Computed properties of VCr7Fe (Fmm2)

This crystal was built from VCr8 (I4/mmm) by replacing 12.5% of the Cr by Fe in an ordered pattern.

How was it computed?
Our DFT code relaxed the cell in r2SCAN, with our DFT code's soft PAW datasets, plane waves to 500 eV, Gaussian smearing of 0.1 eV. A copy was also relaxed with PBEsol (our DFT code).

Computing times, on virtual CPUs of a shared AMD EPYC server
Method | k-points | One run
r2SCAN (our DFT code) | 11×11×11 | 2.8 min on 6 CPUs
r2SCAN (VASP) | 11×11×11 | not given
PBEsol (our DFT code) | 11×11×11 | 4.2 min on 2 CPUs
One run is the wall time to compute the 9-atom cell from scratch, at fixed geometry with those k-points, plus any analysis of its bands, orbitals and charges, which differs between methods.

r2SCAN tends to overstate a metal's moments. Bulk VCr7Fe was computed with parallel spins. At its relaxed geometry under PBEsol, one antiparallel start ends within 15 meV per magnetic atom, so the true order is left open. That test may not hold for r2SCAN, which finds much larger moments. A review of the runs doubts the formation energy from r2SCAN (our DFT code), as the run may have ended in a false, metastable or unconverged electronic or spin state.

What does the calculation predict?
Property | r2SCAN | PBEsol
Formation energy (eV/atom) | 0.244 | 0.005
Spin moment per atom (μB) | 0.21 | 0.06
Volume per atom (Å³) | 11.51 | 11.21

It has no band gap in r2SCAN, and the states at the Fermi level are mainly Cr d. The hybrid HSE06 in our DFT code has no result, as its electronic state failed the program's own checks.

What is known of its stability?
At 0 K, the machine-learned potential MACE-MPA-0 finds no imaginary vibration in a supercell of 18 atoms. In r2SCAN it is unstable against its elements.

Where are the atoms?
The crystal is orthorhombic (Fmm2). Its primitive cell in JSON:
{"lattice_angstrom": [[0.0, 0.0, -2.8549], [4.2586, -4.2586, -1.4274], [-4.2613, -4.2613, 1.4274]], "species": ["V", "Fe", "Cr", "Cr", "Cr", "Cr", "Cr", "Cr", "Cr"], "fractional": [[0.0009, 0.0, 0.0018], [0.6682, 0.0, 0.3364], [0.3325, 0.0, 0.6649], [0.3307, 0.3381, 0.9994], [0.6688, 0.6619, 0.9994], [0.6662, 0.332, 0.6643], [0.3362, 0.6623, 0.3347], [0.9981, 0.668, 0.6643], [0.9985, 0.3377, 0.3347]]}